Relaxed structures: TiVCl6

In TiVCl6, one V atom in 4 was replaced by Mn, Co or Ni. All runs used one cell of 32 atoms, in which the atoms and the lattice relaxed.

TiVCl6 (C2/m), spin-polarized, relaxed in r2SCAN+rVV10:
{"group": "C2/m", "cell": {"a": 6.119, "b": 10.601, "c": 5.88, "beta": 90.05}, "sites": [["Cl", "4i", 0.192, 0.5, 0.7568], ["Cl", "8j", 0.154, 0.1539, 0.7573], ["Ti", "2a", 0, 0, 0], ["V", "2c", 0, 0, 0.5]]}

Mn substituting for V in TiVCl6 (C2/m), 1 in 4, spin-polarized, relaxed in r2SCAN+rVV10:
{"group": "C2/m", "cell": {"a": 13.355, "b": 10.604, "c": 12.253, "beta": 117.37}, "sites": [["Cl", "4i", 0.1239, 0.5, 0.6578], ["Cl", "4i", 0.1273, 0, 0.4098], ["Cl", "4i", 0.1305, 0.5, 0.1626], ["Cl", "4i", 0.1369, 0, 0.9133], ["Cl", "8j", 0.1238, 0.3459, 0.8889], ["Cl", "8j", 0.1277, 0.1538, 0.6404], ["Cl", "8j", 0.1309, 0.3469, 0.3924], ["Cl", "8j", 0.1373, 0.1551, 0.146], ["Mn", "2a", 0, 0, 0], ["Ti", "4i", 0.2458, 0.5, 0.8732], ["Ti", "4i", 0.2478, 0, 0.6238], ["V", "2c", 0, 0, 0.5], ["V", "4i", 0.0014, 0.5, 0.2509]]}

Mn substituting for V in TiVCl6 (C2/m), 1 in 4, spin-polarized, relaxed in rVV10:
{"group": "C2/m", "cell": {"a": 13.438, "b": 10.558, "c": 12.19, "beta": 117.1}, "sites": [["Cl", "4i", 0.1232, 0.5, 0.6563], ["Cl", "4i", 0.1258, 0, 0.4069], ["Cl", "4i", 0.129, 0.5, 0.1599], ["Cl", "4i", 0.1355, 0, 0.9098], ["Cl", "8j", 0.123, 0.3447, 0.8892], ["Cl", "8j", 0.1268, 0.1556, 0.6406], ["Cl", "8j", 0.1294, 0.345, 0.3931], ["Cl", "8j", 0.1361, 0.1577, 0.1466], ["Mn", "2a", 0, 0, 0], ["Ti", "4i", 0.2481, 0, 0.6236], ["Ti", "4i", 0.2483, 0.5, 0.8746], ["V", "2c", 0, 0, 0.5], ["V", "4i", 0.0019, 0.5, 0.2513]]}

Co substituting for V in TiVCl6 (C2/m), 1 in 4, spin-polarized, relaxed in r2SCAN+rVV10:
{"group": "C2/m", "cell": {"a": 13.248, "b": 10.595, "c": 12.228, "beta": 117.65}, "sites": [["Cl", "4i", 0.1275, 0.5, 0.1598], ["Cl", "4i", 0.1282, 0, 0.4098], ["Cl", "4i", 0.1286, 0, 0.9088], ["Cl", "4i", 0.1303, 0.5, 0.6625], ["Cl", "8j", 0.1272, 0.1544, 0.1391], ["Cl", "8j", 0.1281, 0.3458, 0.3915], ["Cl", "8j", 0.1292, 0.1541, 0.6414], ["Cl", "8j", 0.1296, 0.3466, 0.8915], ["Co", "2a", 0, 0, 0], ["Ti", "4i", 0.2461, 0, 0.1213], ["Ti", "4i", 0.2497, 0.5, 0.3752], ["V", "2c", 0, 0, 0.5], ["V", "4i", 0, 0.5, 0.2504]]}

Co substituting for V in TiVCl6 (C2/m), 1 in 4, spin-polarized, relaxed in rVV10:
{"group": "C2/m", "cell": {"a": 13.263, "b": 10.56, "c": 12.203, "beta": 117.54}, "sites": [["Cl", "4i", 0.1267, 0, 0.4068], ["Cl", "4i", 0.1276, 0.5, 0.1575], ["Cl", "4i", 0.1276, 0.5, 0.6606], ["Cl", "4i", 0.1285, 0, 0.9055], ["Cl", "8j", 0.1266, 0.3468, 0.8899], ["Cl", "8j", 0.1267, 0.1562, 0.6408], ["Cl", "8j", 0.1269, 0.3432, 0.3924], ["Cl", "8j", 0.1276, 0.1582, 0.1425], ["Co", "2a", 0, 0, 0], ["Ti", "4i", 0.2369, 0, 0.118], ["Ti", "4i", 0.2493, 0.5, 0.3752], ["V", "2c", 0, 0, 0.5], ["V", "4i", 0.0022, 0.5, 0.2513]]}

Ni substituting for V in TiVCl6 (C2/m), 1 in 4, spin-polarized, relaxed in r2SCAN+rVV10:
{"group": "C2/m", "cell": {"a": 13.226, "b": 10.59, "c": 12.229, "beta": 117.58}, "sites": [["Cl", "4i", 0.1255, 0, 0.9097], ["Cl", "4i", 0.1273, 0.5, 0.1593], ["Cl", "4i", 0.129, 0, 0.4106], ["Cl", "4i", 0.1303, 0.5, 0.6618], ["Cl", "8j", 0.1257, 0.153, 0.1393], ["Cl", "8j", 0.1275, 0.3459, 0.3906], ["Cl", "8j", 0.129, 0.1541, 0.6418], ["Cl", "8j", 0.1307, 0.3466, 0.8921], ["Ni", "2a", 0, 0, 0], ["Ti", "4i", 0.2457, 0, 0.1227], ["Ti", "4i", 0.2495, 0.5, 0.3745], ["V", "2c", 0, 0, 0.5], ["V", "4i", 0.001, 0.5, 0.7507]]}

Ni substituting for V in TiVCl6 (C2/m), 1 in 4, spin-polarized, relaxed in rVV10:
{"group": "C2/m", "cell": {"a": 13.299, "b": 10.55, "c": 12.18, "beta": 117.32}, "sites": [["Cl", "4i", 0.1262, 0.5, 0.1565], ["Cl", "4i", 0.1263, 0, 0.9065], ["Cl", "4i", 0.1276, 0, 0.4079], ["Cl", "4i", 0.1278, 0.5, 0.6601], ["Cl", "8j", 0.1264, 0.3434, 0.3918], ["Cl", "8j", 0.1266, 0.1566, 0.1414], ["Cl", "8j", 0.1279, 0.3463, 0.8908], ["Cl", "8j", 0.128, 0.1558, 0.6419], ["Ni", "2a", 0, 0, 0], ["Ti", "4i", 0.2416, 0, 0.1206], ["Ti", "4i", 0.249, 0.5, 0.3746], ["V", "2c", 0, 0, 0.5], ["V", "4i", 0.001, 0.5, 0.2506]]}
